Relaxed structures: ScAsSe3

In ScAsSe3, a fraction x of the As atoms was replaced by Sb. Every composition used one cell of 10 atoms with 2 of these sites, and the atoms and the lattice relaxed.

ScAsSe3 (P21/m), relaxed in WC (GPAW):
{"group": "P2_1/m", "cell": {"a": 6.684, "b": 3.785, "c": 9.644, "beta": 102.59}, "sites": [["As", "2e", 0.136, 0.75, 0.1466], ["Sc", "2e", 0.2677, 0.75, 0.5124], ["Se", "2e", 0.0368, 0.25, 0.3446], ["Se", "2e", 0.2421, 0.25, 0.9955], ["Se", "2e", 0.4766, 0.25, 0.6705]]}

ScAsSe3 (P21/m), relaxed in LDA (CP2K):
{"group": "P2_1/m", "cell": {"a": 6.599, "b": 3.753, "c": 9.546, "beta": 102.42}, "sites": [["As", "2e", 0.1382, 0.75, 0.1461], ["Sc", "2e", 0.2671, 0.75, 0.5112], ["Se", "2e", 0.0365, 0.25, 0.3438], ["Se", "2e", 0.2451, 0.25, 0.9933], ["Se", "2e", 0.4741, 0.25, 0.671]]}

Sc2SbAsSe6 (Pm), relaxed in WC (GPAW):
{"group": "Pm", "cell": {"a": 6.652, "b": 3.841, "c": 9.998, "beta": 102.13}, "sites": [["As", "1a", 0.8568, 0, 0.8457], ["Sb", "1b", 0.137, 0.5, 0.1439], ["Sc", "1a", 0.7375, 0, 0.4943], ["Sc", "1b", 0.27, 0.5, 0.5205], ["Se", "1a", 0.0462, 0, 0.3606], ["Se", "1a", 0.2454, 0, 0.9801], ["Se", "1a", 0.4775, 0, 0.6704], ["Se", "1b", 0.5303, 0.5, 0.3436], ["Se", "1b", 0.7371, 0.5, 0.9839], ["Se", "1b", 0.9623, 0.5, 0.657]]}

Sc2SbAsSe6 (Pm), relaxed in r2SCAN (our DFT code):
{"group": "Pm", "cell": {"a": 6.735, "b": 3.881, "c": 10.38, "beta": 104.02}, "sites": [["As", "1a", 0.8486, 0, 0.8408], ["Sb", "1b", 0.1386, 0.5, 0.1449], ["Sc", "1a", 0.7426, 0, 0.4932], ["Sc", "1b", 0.265, 0.5, 0.5204], ["Se", "1a", 0.0446, 0, 0.3662], ["Se", "1a", 0.2494, 0, 0.9974], ["Se", "1a", 0.487, 0, 0.665], ["Se", "1b", 0.522, 0.5, 0.3492], ["Se", "1b", 0.7369, 0.5, 0.9694], ["Se", "1b", 0.9653, 0.5, 0.6534]]}

Sc2SbAsSe6 (Pm), relaxed in LDA (CP2K):
{"group": "Pm", "cell": {"a": 6.577, "b": 3.813, "c": 9.89, "beta": 101.72}, "sites": [["As", "1a", 0.8528, 0, 0.8451], ["Sb", "1b", 0.1383, 0.5, 0.1416], ["Sc", "1a", 0.738, 0, 0.4956], ["Sc", "1b", 0.2708, 0.5, 0.5197], ["Se", "1a", 0.0477, 0, 0.3613], ["Se", "1a", 0.2467, 0, 0.9758], ["Se", "1a", 0.4747, 0, 0.6716], ["Se", "1b", 0.5345, 0.5, 0.3438], ["Se", "1b", 0.7341, 0.5, 0.9871], ["Se", "1b", 0.9625, 0.5, 0.6583]]}

ScSbSe3 (P21/m), relaxed in PBEsol (our DFT code):
{"group": "P2_1/m", "cell": {"a": 6.603, "b": 3.898, "c": 10.584, "beta": 103.34}, "sites": [["Sb", "2e", 0.1353, 0.75, 0.1558], ["Sc", "2e", 0.2639, 0.75, 0.5135], ["Se", "2e", 0.0422, 0.25, 0.3609], ["Se", "2e", 0.2735, 0.25, 0.0195], ["Se", "2e", 0.4778, 0.25, 0.6545]]}

ScSbSe3 (P21/m), relaxed in WC (GPAW):
{"group": "P2_1/m", "cell": {"a": 6.604, "b": 3.899, "c": 10.538, "beta": 103.12}, "sites": [["Sb", "2e", 0.1364, 0.75, 0.1551], ["Sc", "2e", 0.2641, 0.75, 0.5135], ["Se", "2e", 0.0425, 0.25, 0.3602], ["Se", "2e", 0.2735, 0.25, 0.0169], ["Se", "2e", 0.4765, 0.25, 0.6552]]}

ScSbSe3 (P21/m), relaxed in r2SCAN (our DFT code) (doubtful: this method may have relaxed the cell to another structure than the given one):
{"group": "P2_1/m", "cell": {"a": 6.673, "b": 3.924, "c": 11.398, "beta": 106.49}, "sites": [["Sb", "2e", 0.0255, 0.75, 0.1639], ["Sc", "2e", 0.257, 0.75, 0.511], ["Se", "2e", 0.1485, 0.25, 0.6437], ["Se", "2e", 0.228, 0.75, 0.9488], ["Se", "2e", 0.3373, 0.25, 0.3675]]}
